Monoclinic HfGe5N4O6 from first principles

This crystal was built from Hf3N2O3 (Cmcm) by replacing 83.3% of the Hf by Ge in an ordered pattern.

Method
The geometry is from PBEsol (420 eV cutoff) under symmetry constraints. Single-point runs followed with the hybrid HSE06.

Computing times, on virtual CPUs of a shared Intel Xeon (Granite Rapids) server
Method | k-points | One run
PBEsol | 7×7×3 | 4 min on 1 CPU
r2SCAN+rVV10 | 7×7×3 | 2.3 min on 1 CPU
HSE06 | 4×4×2 | 4.4 min on 2 CPUs
One run is the wall time to compute the 16-atom cell from scratch, at fixed geometry with those k-points, plus any analysis of its bands, orbitals and charges, which differs between methods.

A machine-learned potential finds that this structure, once disturbed, distorts and gains at least 5 meV per atom.

Structure
data_HfGe5N4O6
_symmetry_space_group_name_H-M 'Cm'
_symmetry_Int_Tables_number 8
_cell_length_a 9.794
_cell_length_b 3.806
_cell_length_c 9.682
_cell_angle_alpha 90
_cell_angle_beta 91.46
_cell_angle_gamma 90
loop_
_atom_site_label
_atom_site_fract_x
_atom_site_fract_y
_atom_site_fract_z
N1 0.302 0 0.9258
N2 0.3065 0 0.6021
N3 0.6915 0 0.0781
N4 0.695 0 0.4049
O1 0.2652 0 0.2518
O2 0.0602 0 0.6083
O3 0.0376 0 0.8797
O4 0.7322 0 0.7641
O5 0.96 0 0.3771
O6 0.954 0 0.1125
Ge1 0.1882 0 0.7552
Ge2 0.1469 0 0.4318
Ge3 0.1386 0 0.0513
Ge4 0.8118 0 0.2455
Hf1 0.8608 0 0.5663
Ge5 0.8494 0 0.9454

Properties
Property | Method and value
Band gap (eV) | PBEsol gives 1.45, HSE06 gives 2.72
Formation energy (eV/atom) | PBEsol gives −1.144
Volume per atom (Å³) | PBEsol gives 11.28

In PBEsol the gap is nearly direct; the valence edge is mainly N p and O p.

Stability
At 0 K, PBEsol finds no imaginary vibration at the zone centre, though the machine-learned potential MACE-MPA-0+D3(BJ) finds it unstable, with imaginary vibration in a supercell of 64 atoms (down to 139i cm⁻¹).